Fe5Zn4Si (P4/mmm)

This crystal was built from Fe5Al4Si (P4/mmm) by replacing Al by Zn.

Method
PBEsol: plane-wave DFT (our DFT code), gave the structure
HSE06: hybrid DFT (our DFT code), at the PBEsol geometry
PET-OMat-S: machine-learned potential, relaxed for itself

Computing times, on virtual CPUs of a shared AMD EPYC server
Method | k-points | One run
PBEsol (our DFT code) | 12×12×2 | 65 s on 1 CPU
r2SCAN (GPAW) | 12×12×2 | not given
HSE06 (our DFT code) | 11×11×2 | 45 s on 8 CPUs
PET-OMat-S | n/a | under 1 s on 1 CPU
PBEsol+DMFT (w2dynamics) | 14×14×2 | not given
One run is the wall time to compute the 10-atom cell from scratch, at fixed geometry with those k-points, plus any analysis of its bands, orbitals and charges, which differs between methods. DMFT's k-points and times are for primitive cells, which can have fewer atoms, and one run covers its bands and all the iterations of its loop.

The cell's proportions changed by 28% as it relaxed. HSE06 tends to make a metal's bands too wide and its moments too large, so a GGA is often nearer to measurement. The density of states is a broadened average over interpolated bands, and can be 20% or more from the value at the Fermi level itself. Bulk Fe5Zn4Si was computed with parallel spins. At its relaxed geometry under PBEsol, the lower of two antiparallel starts ends within 15 meV per magnetic atom, so the true order is left open.

Properties
Formation energy (eV/atom): PBEsol gives −0.077, PET-OMat-S gives −0.058
Spin moment per atom (μB): PBEsol gives 0.88, HSE06 gives 1.26
Volume per atom (Å³): PBEsol gives 11.71, PET-OMat-S gives 12.29
Bulk modulus (GPa): PET-OMat-S gives 137
Density of states at E_F (states/eV per atom): PBEsol gives 0.78, HSE06 gives 0.31
Highest phonon at Γ (cm⁻¹): PBEsol gives 361, PET-OMat-S gives 318

It has no band gap in PBEsol, and the states at the Fermi level are mainly Fe d. It has none in HSE06 either. Dynamical mean-field theory (PBEsol+DMFT in w2dynamics; U = 6.6 eV and J = 0.82 eV on Fe d) describes the paramagnet at 600 K. Such results depend on U and J. The paramagnet is a bad metal, in which d electrons of Fe scatter too strongly to form quasiparticles, so it has no mass enhancement. It has unscreened d moments of up to 1.9 μB.

Stability
At 0 K, PBEsol finds no imaginary vibration at the zone centre.

Structure
{"space_group": "P4/mmm (No. 123)", "abc_angstrom": [2.629, 2.629, 16.946], "angles": [90, 90, 90], "sites": [["Zn", "2h", 0.5, 0.5, 0.1052], ["Zn", "2h", 0.5, 0.5, 0.3146], ["Si", "1d", 0.5, 0.5, 0.5], ["Fe", "1a", 0, 0, 0], ["Fe", "2g", 0, 0, 0.2101], ["Fe", "2g", 0, 0, 0.4181]]}